Relaxed structures: WMo3S8

The amount of Cr in WMo3S8 was varied, by putting it in place of one Mo atom (site 3 of 3) in cells of 48 and 24 atoms. In each cell the atoms and the lattice relaxed.

Cr substituting for Mo (site 3 of 3) in WMo3S8 (Pmm2), 8.33% Cr, relaxed in PBE+D3(BJ) (doubtful):
{"group": "Amm2", "cell": {"a": 12.091, "b": 12.575, "c": 10.89}, "sites": [["Cr", "2b", 0.5, 0, 0.9168], ["Mo", "2a", 0, 0, 0.0838], ["Mo", "2a", 0, 0, 0.5839], ["Mo", "2b", 0.5, 0, 0.4163], ["Mo", "4d", 0, 0.25, 0.0838], ["Mo", "4e", 0.5, 0.1243, 0.6673], ["Mo", "4e", 0.5, 0.1252, 0.1657], ["Mo", "4e", 0.5, 0.2497, 0.9171], ["S", "4c", 0.13, 0, 0.9167], ["S", "4c", 0.13, 0, 0.4167], ["S", "4c", 0.3702, 0, 0.5833], ["S", "4c", 0.3743, 0, 0.0768], ["S", "8f", 0.1301, 0.25, 0.9166], ["S", "8f", 0.1301, 0.125, 0.6668], ["S", "8f", 0.1302, 0.1249, 0.1666], ["S", "8f", 0.3702, 0.2495, 0.5838], ["S", "8f", 0.3704, 0.1252, 0.3325], ["S", "8f", 0.3743, 0.1202, 0.8369], ["W", "4d", 0, 0.125, 0.8329], ["W", "4d", 0, 0.125, 0.3328]]}

Cr substituting for Mo (site 3 of 3) in WMo3S8 (Pmm2), 16.7% Cr, relaxed in PBE+D3(BJ) (doubtful):
{"group": "Amm2", "cell": {"a": 12.077, "b": 6.274, "c": 10.866}, "sites": [["Cr", "2b", 0.5, 0, 0.0833], ["Mo", "2a", 0, 0, 0.4162], ["Mo", "2a", 0, 0, 0.9162], ["Mo", "2b", 0.5, 0, 0.5827], ["Mo", "4e", 0.5, 0.249, 0.3337], ["S", "4c", 0.1303, 0, 0.0833], ["S", "4c", 0.1305, 0, 0.5834], ["S", "4c", 0.3695, 0, 0.4167], ["S", "4c", 0.374, 0, 0.9222], ["S", "8f", 0.1305, 0.2499, 0.8333], ["S", "8f", 0.374, 0.2417, 0.1639], ["W", "4d", 0, 0.25, 0.1671]]}
